Relaxed structures: Sn2S3Se

In Sn2S3Se, every Sn atom was replaced by Ge, Zr or Pt. Each began in the structure of Sn2S3Se, and the atoms and the lattice relaxed within its symmetry.

Ge2S3Se (P3m1), relaxed in PBE+D3(BJ) (VASP):
{"group": "P3m1", "cell": {"a": 3.45, "c": 11.624}, "sites": [["Ge", "1a", 0, 0, 0.8712], ["Ge", "1c", "2/3", "1/3", 0.3844], ["S", "1b", "1/3", "2/3", 0.5033], ["S", "1b", "1/3", "2/3", 0.9909], ["S", "1c", "2/3", "1/3", 0.7522], ["Se", "1a", 0, 0, 0.248]]}

Pt2S3Se (P3m1), relaxed in PBE+D3(BJ) (VASP):
{"group": "P3m1", "cell": {"a": 3.595, "c": 10.252}, "sites": [["Pt", "1a", 0, 0, 0.8704], ["Pt", "1c", "2/3", "1/3", 0.3838], ["S", "1b", "1/3", "2/3", 0.5032], ["S", "1b", "1/3", "2/3", 0.988], ["S", "1c", "2/3", "1/3", 0.7534], ["Se", "1a", 0, 0, 0.2512]]}

Pt2S3Se (P3m1), held on the lattice of Sn2S3Se, relaxed in PBE+D3(BJ) (VASP):
{"group": "P3m1", "cell": {"a": 3.71, "c": 11.774}, "sites": [["Pt", "1a", 0, 0, 0.8993], ["Pt", "1c", "2/3", "1/3", 0.3542], ["S", "1b", "1/3", "2/3", 0.4543], ["S", "1b", "1/3", "2/3", 0.9969], ["S", "1c", "2/3", "1/3", 0.8012], ["Se", "1a", 0, 0, 0.244]]}
